Computed properties of KAg2PSe4 (I222)

KAg2PSe4 was modelled from KAu2PSe4 (I222) by replacing Au by Ag.

We optimised the atoms and lattice with plane-wave r2SCAN in VASP, keeping the symmetry. For comparison we relaxed it with PBEsol (VASP) and the machine-learned potential SevenNet-l3i5.

Computing times, on virtual CPUs of a shared Intel Xeon server
Method | k-points | One run
r2SCAN (VASP) | 5×5×5 | not given
r2SCAN (GPAW) | 5×5×5 | 3 min on 6 CPUs
PBEsol (VASP) | 5×5×5 | not given
rSCAN (GPAW) | 5×5×5 | 5.1 min on 2 CPUs
MGGAC (VASP) | 5×5×5 | not given
SevenNet-l3i5 | n/a | under 1 s on 1 CPU
One run is the wall time to compute the 8-atom cell from scratch, at fixed geometry with those k-points, plus any analysis of its bands, orbitals and charges, which differs between methods.

The formation energy's elemental references include orthorhombic P.

Band gap (eV): r2SCAN gives 0.70, PBEsol gives 0.14
Formation energy (eV/atom): r2SCAN gives −0.478, PBEsol gives −0.349, SevenNet-l3i5 gives −0.402
Volume per atom (Å³): r2SCAN gives 26.25, PBEsol gives 25.13, SevenNet-l3i5 gives 27.17
Bulk modulus (GPa): SevenNet-l3i5 gives 20

In r2SCAN the gap is direct; the valence edge is mainly Se p and Ag d; the conduction edge is mainly Se p and P s. MGGAC in the program VASP disagrees on the band gap, giving 0.98 eV. The hybrid HSE06 in the program VASP has no result, as it relaxes the crystal to another structure.

At 0 K, PBEsol finds a vibration that is very soft or unstable.

The crystal is orthorhombic (I222). Its primitive cell in JSON:
{"lattice_angstrom": [[-3.4485, 3.6132, 4.2127], [3.4485, -3.6132, 4.2127], [3.4485, 3.6132, -4.2127]], "species": ["P", "K", "Se", "Se", "Se", "Se", "Ag", "Ag"], "fractional": [[0.5, 0.5, 0.0], [0.0, 0.0, 0.0], [0.5356, 0.5348, 0.3676], [0.1672, 0.168, 0.6324], [0.4644, 0.832, 0.9992], [0.8328, 0.4652, 0.0008], [0.6861, 0.1861, 0.5], [0.3139, 0.8139, 0.5]]}